Relaxed structures: Ga2Al3P3Sb2

In Ga2Al3P3Sb2, every Sb atom was replaced by As or Bi. Each began in the structure of Ga2Al3P3Sb2, and the atoms and the lattice relaxed within its symmetry.

Ga2Al3P3Sb2 (Imm2), relaxed in PBEsol (our DFT code):
{"group": "Imm2", "cell": {"a": 4.046, "b": 20.23, "c": 5.721}, "sites": [["Al", "2b", 0, 0.5, 0.0221], ["Al", "4d", 0, 0.1005, 0.9663], ["Ga", "4d", 0, 0.2895, 0.0213], ["P", "2a", 0, 0, 0.7478], ["P", "4d", 0, 0.2012, 0.7499], ["Sb", "4d", 0, 0.395, 0.7526]]}

Ga2Al3P3Sb2 (Imm2), relaxed in mBEEF (VASP):
{"group": "Imm2", "cell": {"a": 4.061, "b": 20.275, "c": 5.733}, "sites": [["Al", "2a", 0, 0, 0.9794], ["Al", "4d", 0, 0.3999, 0.0346], ["Ga", "4d", 0, 0.209, 0.9766], ["P", "2b", 0, 0.5, 0.2549], ["P", "4d", 0, 0.2989, 0.2464], ["Sb", "4d", 0, 0.1042, 0.2503]]}

Ga2Al3P3As2 (Imm2), relaxed in r2SCAN (our DFT code):
{"group": "Imm2", "cell": {"a": 3.925, "b": 19.616, "c": 5.546}, "sites": [["Al", "2a", 0, 0, 0.0071], ["Al", "4d", 0, 0.3997, 0.9906], ["As", "4d", 0, 0.1014, 0.7506], ["Ga", "4d", 0, 0.2035, 0.006], ["P", "2b", 0, 0.5, 0.7499], ["P", "4d", 0, 0.2997, 0.7493]]}

Ga2Al3P3As2 (Imm2), relaxed in PBEsol (our DFT code):
{"group": "Imm2", "cell": {"a": 3.919, "b": 19.589, "c": 5.536}, "sites": [["Al", "2a", 0, 0, 0.007], ["Al", "4d", 0, 0.3996, 0.9901], ["As", "4d", 0, 0.1017, 0.751], ["Ga", "4d", 0, 0.2037, 0.0065], ["P", "2b", 0, 0.5, 0.7498], ["P", "4d", 0, 0.2996, 0.7489]]}

Ga2Al3P3As2 (Imm2), relaxed in mBEEF (VASP):
{"group": "Imm2", "cell": {"a": 3.927, "b": 19.639, "c": 5.539}, "sites": [["Al", "2a", 0, 0, 0.9928], ["Al", "4d", 0, 0.4, 0.0098], ["As", "4d", 0, 0.1011, 0.2502], ["Ga", "4d", 0, 0.2035, 0.9936], ["P", "2b", 0, 0.5, 0.2508], ["P", "4d", 0, 0.3, 0.2496]]}

Ga2Al3P3Bi2 (Imm2), relaxed in PBEsol (our DFT code):
{"group": "Imm2", "cell": {"a": 4.089, "b": 20.449, "c": 5.795}, "sites": [["Al", "2a", 0, 0, 0.0262], ["Al", "4d", 0, 0.3997, 0.9577], ["Bi", "4d", 0, 0.1063, 0.7526], ["Ga", "4d", 0, 0.2132, 0.0279], ["P", "2b", 0, 0.5, 0.7458], ["P", "4d", 0, 0.2986, 0.7509]]}

Ga2Al3P3Bi2 (Imm2), relaxed in mBEEF (VASP):
{"group": "Imm2", "cell": {"a": 4.099, "b": 20.498, "c": 5.819}, "sites": [["Al", "2b", 0, 0.5, 0.9729], ["Al", "4d", 0, 0.1004, 0.0425], ["Bi", "4d", 0, 0.3954, 0.2502], ["Ga", "4d", 0, 0.2901, 0.9732], ["P", "2a", 0, 0, 0.2546], ["P", "4d", 0, 0.2016, 0.2454]]}

Ga2Al3P3As2 (Imm2), held on the lattice of Ga2Al3P3Sb2, relaxed in r2SCAN (our DFT code):
{"group": "Imm2", "cell": {"a": 4.057, "b": 20.28, "c": 5.741}, "sites": [["Al", "2a", 0, 0, 0.0075], ["Al", "4d", 0, 0.3997, 0.9908], ["As", "4d", 0, 0.1011, 0.7498], ["Ga", "4d", 0, 0.2032, 0.0054], ["P", "2b", 0, 0.5, 0.7497], ["P", "4d", 0, 0.2998, 0.7503]]}

Ga2Al3P3As2 (Imm2), held on the lattice of Ga2Al3P3Sb2, relaxed in PBEsol (our DFT code):
{"group": "Imm2", "cell": {"a": 4.046, "b": 20.23, "c": 5.721}, "sites": [["Al", "2a", 0, 0, 0.0076], ["Al", "4d", 0, 0.3997, 0.9903], ["As", "4d", 0, 0.1014, 0.7503], ["Ga", "4d", 0, 0.2035, 0.0059], ["P", "2b", 0, 0.5, 0.7498], ["P", "4d", 0, 0.2997, 0.7498]]}
